Computed properties of Mg2TlAlCl8 (Cmmm)

This crystal was built from Mg2TlInI8 (Cmmm; itself made from CaPbI4 by substitution) by replacing In by Al, then replacing I by Cl.

Method
PBEsol: plane-wave DFT (VASP), gave the structure
HSE06@PBE: hybrid DFT (GPAW), at the PBEsol geometry
PET-MAD-S 1.6: machine-learned potential, relaxed for itself

Computing times, on virtual CPUs of a shared server
Method | k-points | One run
PBEsol (VASP) | 4×4×3 | not given
HSE06@PBE (GPAW) | 2×2×2 | 3.1 min on 2 CPUs
PET-MAD-S 1.6 | n/a | under 1 s on 1 CPU
One run is the wall time to compute the 12-atom cell from scratch, at fixed geometry with those k-points, plus any analysis of its bands, orbitals and charges, which differs between methods.

A machine-learned potential finds that this structure, once disturbed, distorts and gains at least 47 meV per atom. Spin-orbit coupling is left out of the properties listed below, though the crystal holds Tl.

Structure
Orthorhombic, Cmmm (No. 65), with a = 7.865 Å, b = 9.237 Å, c = 8.508 Å
Mg 4l (0, 1/2, 0.214)
Al 2d (0, 0, 1/2)
Cl 8o (0.216, 0, 0.298), 4i (0, 0.327, 0), 4j (0, 0.241, 1/2)
Tl 2a (0, 0, 0)

Mg has 4 Cl at 2.35 to 2.42 Å; Al has 6 Cl at 2.22 to 2.41 Å; Tl has 6 Cl at 3.02 to 3.05 Å.

Properties
Property | PBEsol | HSE06@PBE | PET-MAD-S 1.6
Band gap (eV) | 3.28 | 4.35 | n/a
Formation energy (eV/atom) | −1.503 | n/a | −1.733
Volume per atom (Å³) | 25.75 | n/a | 27.29
Harmonic-mean electron mass (m_e) | 0.648 | n/a | n/a

In PBEsol the gap is indirect; the valence edge is mainly Cl p and Tl s; the conduction edge is mainly Al s, Mg s, Cl s and Cl p.

Stability
At 0 K, PET-MAD-S 1.6 finds it unstable, with imaginary vibration at the zone centre (down to 44i cm⁻¹).